Relaxed structures: C5H13N3O3

Biaxial strain was applied to C5H13N3O3 in the (001) plane. Positive strain is tensile. The atoms and the rest of the lattice relaxed, so that the only stress is the imposed one.

C5H13N3O3 (P-1), +2% biaxial strain in the (001) plane, other dimensions held, relaxed in r2SCAN+rVV10 (doubtful: a control may not isolate what it is meant to, or may not be quite as described):
{"group": "P-1", "cell": {"a": 6.534, "b": 6.798, "c": 10.328, "alpha": 73.37, "beta": 79.25, "gamma": 82.45}, "sites": [["C", "2i", 0.2119, 0.6483, 0.6097], ["C", "2i", 0.2137, 0.7151, 0.4557], ["C", "2i", 0.3583, 0.7661, 0.6528], ["C", "2i", 0.3617, 0.6983, 0.8079], ["C", "2i", 0.4934, 0.18, 0.1564], ["H", "2i", 0.0533, 0.6717, 0.6637], ["H", "2i", 0.1067, 0.6319, 0.4253], ["H", "2i", 0.1671, 0.8798, 0.4198], ["H", "2i", 0.2019, 0.1817, 0.113], ["H", "2i", 0.2048, 0.7219, 0.863], ["H", "2i", 0.2567, 0.4826, 0.6435], ["H", "2i", 0.2688, 0.4162, 0.1279], ["H", "2i", 0.2964, 0.0663, 0.836], ["H", "2i", 0.3102, 0.9313, 0.6218], ["H", "2i", 0.3698, 0.6866, 0.4006], ["H", "2i", 0.412, 0.5347, 0.8404], ["H", "2i", 0.4522, 0.8942, 0.1418], ["H", "2i", 0.4826, 0.2553, 0.4015], ["N", "2i", 0.077, 0.7734, 0.1273], ["N", "2i", 0.3063, 0.2642, 0.1324], ["N", "2i", 0.448, 0.0131, 0.8434], ["O", "2i", 0.0162, 0.9422, 0.1549], ["O", "2i", 0.0477, 0.3275, 0.8987], ["O", "2i", 0.2672, 0.7061, 0.1264]]}

C5H13N3O3 (P-1), +2% biaxial strain in the (001) plane, other dimensions held, relaxed in HSE06+D3(BJ) (doubtful: a control may not isolate what it is meant to, or may not be quite as described):
{"group": "P-1", "cell": {"a": 6.556, "b": 6.816, "c": 10.67, "alpha": 73.94, "beta": 80.32, "gamma": 82.87}, "sites": [["C", "2i", 0.2147, 0.7164, 0.4635], ["C", "2i", 0.2156, 0.6507, 0.6113], ["C", "2i", 0.3617, 0.7674, 0.6547], ["C", "2i", 0.3667, 0.701, 0.8036], ["C", "2i", 0.488, 0.1783, 0.1607], ["H", "2i", 0.0588, 0.6739, 0.6623], ["H", "2i", 0.108, 0.6328, 0.4336], ["H", "2i", 0.1672, 0.8795, 0.4295], ["H", "2i", 0.1972, 0.1798, 0.119], ["H", "2i", 0.2121, 0.7251, 0.8562], ["H", "2i", 0.2601, 0.4864, 0.6431], ["H", "2i", 0.2654, 0.4128, 0.1335], ["H", "2i", 0.3033, 0.0646, 0.8336], ["H", "2i", 0.3147, 0.9314, 0.6248], ["H", "2i", 0.3687, 0.6892, 0.4106], ["H", "2i", 0.4161, 0.5386, 0.835], ["H", "2i", 0.4469, 0.895, 0.1439], ["H", "2i", 0.4812, 0.2537, 0.3967], ["N", "2i", 0.0747, 0.7736, 0.1303], ["N", "2i", 0.302, 0.2618, 0.138], ["N", "2i", 0.4539, 0.0124, 0.8407], ["O", "2i", 0.015, 0.9396, 0.1575], ["O", "2i", 0.0491, 0.3278, 0.8938], ["O", "2i", 0.2626, 0.7092, 0.1283]]}
